Relaxed structures: C10H6Cl2CuI4N2

In C10H6Cl2CuI4N2, every Cu atom was replaced by Ag or Au. Each began in the structure of C10H6Cl2CuI4N2, and the atoms and the lattice relaxed within its symmetry.

C10H6Cl2CuI4N2 (P-1), spin-polarized, relaxed in r2SCAN+D3(BJ):
{"group": "P-1", "cell": {"a": 6.599, "b": 8.433, "c": 8.864, "alpha": 70.56, "beta": 72.43, "gamma": 88.89}, "sites": [["C", "2i", 0.201, 0.2764, 0.3062], ["C", "2i", 0.2486, 0.165, 0.2183], ["C", "2i", 0.361, 0.3937, 0.2858], ["C", "2i", 0.3986, 0.7248, 0.9006], ["C", "2i", 0.4356, 0.6061, 0.8205], ["Cl", "2i", 0.4173, 0.1883, 0.7765], ["Cu", "1d", 0.5, 0, 0], ["H", "2i", 0.1295, 0.0728, 0.228], ["H", "2i", 0.3087, 0.5156, 0.8394], ["H", "2i", 0.3303, 0.4846, 0.3503], ["I", "2i", 0.0926, 0.7439, 0.0515], ["I", "2i", 0.1087, 0.7412, 0.5311], ["N", "2i", 0.4461, 0.165, 0.1176]]}

C10H6Cl2CuI4N2 (P-1), spin-polarized, relaxed in rVV10:
{"group": "P-1", "cell": {"a": 6.597, "b": 8.428, "c": 8.738, "alpha": 69.7, "beta": 72.7, "gamma": 88.68}, "sites": [["C", "2i", 0.2025, 0.2778, 0.3108], ["C", "2i", 0.2487, 0.1671, 0.2207], ["C", "2i", 0.3644, 0.3936, 0.2918], ["C", "2i", 0.3951, 0.7238, 0.8992], ["C", "2i", 0.4314, 0.6064, 0.8162], ["Cl", "2i", 0.4102, 0.1931, 0.7655], ["Cu", "1d", 0.5, 0, 0], ["H", "2i", 0.1278, 0.0761, 0.2295], ["H", "2i", 0.3029, 0.5166, 0.8345], ["H", "2i", 0.3349, 0.4835, 0.3587], ["I", "2i", 0.0855, 0.7429, 0.0537], ["I", "2i", 0.1121, 0.7391, 0.5256], ["N", "2i", 0.4474, 0.1664, 0.1183]]}

C10H6Cl2AgI4N2 (P-1), relaxed in rVV10:
{"group": "P-1", "cell": {"a": 6.637, "b": 8.664, "c": 8.863, "alpha": 66.16, "beta": 71.85, "gamma": 86.77}, "sites": [["Ag", "1d", 0.5, 0, 0], ["C", "2i", 0.2053, 0.2825, 0.322], ["C", "2i", 0.2491, 0.1775, 0.2332], ["C", "2i", 0.3692, 0.3917, 0.3002], ["C", "2i", 0.3937, 0.7215, 0.8898], ["C", "2i", 0.4274, 0.6091, 0.8089], ["Cl", "2i", 0.3985, 0.2162, 0.7477], ["H", "2i", 0.1263, 0.0922, 0.2438], ["H", "2i", 0.2975, 0.5242, 0.8293], ["H", "2i", 0.3419, 0.4769, 0.3661], ["I", "2i", 0.0845, 0.741, 0.046], ["I", "2i", 0.1101, 0.7308, 0.5152], ["N", "2i", 0.447, 0.176, 0.1304]]}

C10H6Cl2AuI4N2 (P-1), relaxed in rVV10:
{"group": "P-1", "cell": {"a": 6.705, "b": 8.574, "c": 8.779, "alpha": 67.13, "beta": 71.3, "gamma": 87.22}, "sites": [["Au", "1d", 0.5, 0, 0], ["C", "2i", 0.2048, 0.2809, 0.318], ["C", "2i", 0.2514, 0.1747, 0.2276], ["C", "2i", 0.3665, 0.3909, 0.2992], ["C", "2i", 0.3914, 0.7234, 0.8929], ["C", "2i", 0.4297, 0.6105, 0.8093], ["Cl", "2i", 0.396, 0.2205, 0.7382], ["H", "2i", 0.1311, 0.0886, 0.2358], ["H", "2i", 0.3017, 0.5249, 0.8274], ["H", "2i", 0.3372, 0.4771, 0.3665], ["I", "2i", 0.0815, 0.7405, 0.0489], ["I", "2i", 0.1114, 0.7319, 0.5211], ["N", "2i", 0.4504, 0.1725, 0.1251]]}

C10H6Cl2AgI4N2 (P-1), held on the lattice of C10H6Cl2CuI4N2, relaxed in r2SCAN+D3(BJ):
{"group": "P-1", "cell": {"a": 6.625, "b": 8.424, "c": 8.856, "alpha": 70.13, "beta": 72.32, "gamma": 88.63}, "sites": [["Ag", "1d", 0.5, 0, 0], ["C", "2i", 0.2001, 0.2831, 0.3239], ["C", "2i", 0.2465, 0.1779, 0.2294], ["C", "2i", 0.3607, 0.3965, 0.3079], ["C", "2i", 0.4007, 0.7135, 0.887], ["C", "2i", 0.4367, 0.6003, 0.8007], ["Cl", "2i", 0.3964, 0.1977, 0.7609], ["H", "2i", 0.127, 0.0892, 0.2348], ["H", "2i", 0.3103, 0.512, 0.816], ["H", "2i", 0.3312, 0.4821, 0.3781], ["I", "2i", 0.0963, 0.7329, 0.0409], ["I", "2i", 0.1108, 0.7387, 0.5148], ["N", "2i", 0.4431, 0.1805, 0.1278]]}

C10H6Cl2AgI4N2 (P-1), held on the lattice of C10H6Cl2CuI4N2, relaxed in rVV10:
{"group": "P-1", "cell": {"a": 6.598, "b": 8.432, "c": 8.743, "alpha": 69.66, "beta": 72.68, "gamma": 88.64}, "sites": [["Ag", "1d", 0.5, 0, 0], ["C", "2i", 0.1998, 0.284, 0.329], ["C", "2i", 0.2452, 0.1793, 0.2326], ["C", "2i", 0.3624, 0.3969, 0.3138], ["C", "2i", 0.3981, 0.7118, 0.8855], ["C", "2i", 0.4338, 0.5993, 0.797], ["Cl", "2i", 0.3874, 0.1999, 0.7509], ["H", "2i", 0.124, 0.0908, 0.2377], ["H", "2i", 0.3059, 0.5109, 0.812], ["H", "2i", 0.3336, 0.4816, 0.3861], ["I", "2i", 0.0896, 0.7321, 0.0427], ["I", "2i", 0.1166, 0.7385, 0.5086], ["N", "2i", 0.4435, 0.1819, 0.1292]]}
